ZnCdAl (P4mm)

ZnCdAl was modelled from ZnGaAl (P4mm; itself made from CuGa2 by substitution) by replacing Ga by Li, then replacing Li by Cd.

How was it computed?
VASP relaxed the cell in PBEsol, with PBE PAW potentials (Al, Zn, Cd), a 520 eV cutoff, Gaussian smearing of 0.1 eV. A copy was also relaxed with the machine-learned potential SevenNet-0 and PBE (GPAW).

Computing times, on virtual CPUs of a shared server
Method | k-points | One run
PBEsol (VASP) | 12×12×5 | not given
PBE (GPAW) | 12×12×5 | 40 s on 2 CPUs
revTPSS (VASP) | 12×12×5 | not given
SevenNet-0 | n/a | under 1 s on 1 CPU
One run is the wall time to compute the 3-atom cell from scratch, at fixed geometry with those k-points, plus any analysis of its bands, orbitals and charges, which differs between methods.

A machine-learned potential finds that this structure, once disturbed, distorts and gains at least 12 meV per atom. The density of states is a broadened average over interpolated bands, and can be 20% or more from the value at the Fermi level itself. The Fermi velocity is from interpolated bands, which at times puts it 10 to 20% too low.

Where are the atoms?
The crystal is tetragonal (P4mm). Its primitive cell in POSCAR format:
ZnCdAl
1.0
2.9188 0 0
0 2.9188 0
0 0 6.4154
Al Zn Cd
1 1 1
Direct
0.5 0.5 0.2852
0 0 0.0133
0.5 0.5 0.7015

What does the calculation predict?
Property | PBEsol | SevenNet-0 | PBE
Formation energy (eV/atom) | 0.099 | 0.068 | 0.095
Volume per atom (Å³) | 18.22 | 19.35 | 19.11
Density of states at E_F (states/eV per atom) | 0.29 | n/a | 0.30
Highest phonon at Γ (cm⁻¹) | 278 | 228 | n/a
Mean Fermi velocity (10⁵ m/s) | 10.5 | n/a | 10.4

It has no band gap in PBEsol.

What is known of its stability?
At 0 K, PBEsol finds it unstable against strain. In PBEsol it is unstable against its elements.